Hexagonal Ba6AgIn from first principles

Ba6AgIn was built from Eu6CdIn (P-6m2; itself made from Sc3In by substitution) by replacing Cd by Ag, then replacing Eu by Ba.

The geometry is from PBEsol (420 eV cutoff) under symmetry constraints. Values from the machine-learned potential MACE-MPA-0 and r2SCAN follow a separate relaxation.

Computing times, on virtual CPUs of a shared Intel Xeon (Granite Rapids) server
Method | k-points | One run
PBEsol | 6×6×6 | 56 s on 1 CPU
r2SCAN | 6×6×6 | 2.9 min on 1 CPU
MACE-MPA-0 | n/a | under 1 s on 1 CPU
One run is the wall time to compute the 8-atom cell from scratch, at fixed geometry with those k-points, plus any analysis of its bands, orbitals and charges, which differs between methods.

A machine-learned potential finds that this structure, once disturbed, distorts and gains at least 88 meV per atom. The density of states is a broadened average over interpolated bands, and can be 20% or more from the value at the Fermi level itself.

Property | PBEsol | MACE-MPA-0 | r2SCAN
Formation energy (eV/atom) | −0.076 | −0.057 | −0.099
Volume per atom (Å³) | 40.72 | 46.22 | 44.40
Density of states at E_F (states/eV per atom) | 1.44 | n/a | 1.30
Highest phonon at Γ (cm⁻¹) | 95 | 86 | n/a

It has no band gap in PBEsol, and the states at the Fermi level are mainly Ba d.

At 0 K, PBEsol finds it unstable, with imaginary vibration at the zone centre (down to 44i cm⁻¹).

The crystal is hexagonal (P-6m2). Its primitive cell in POSCAR format:
Ba6AgIn
1.0
7.9914 0 0
-3.9957 6.9208 0
0 0 5.8899
Ag In Ba
1 1 6
Direct
0 0 0
0.3333 0.6667 0.5
0.4869 0.5131 0
0.3116 0.1558 0.5
0.8442 0.6884 0.5
0.4869 0.9739 0
0.0261 0.5131 0
0.8442 0.1558 0.5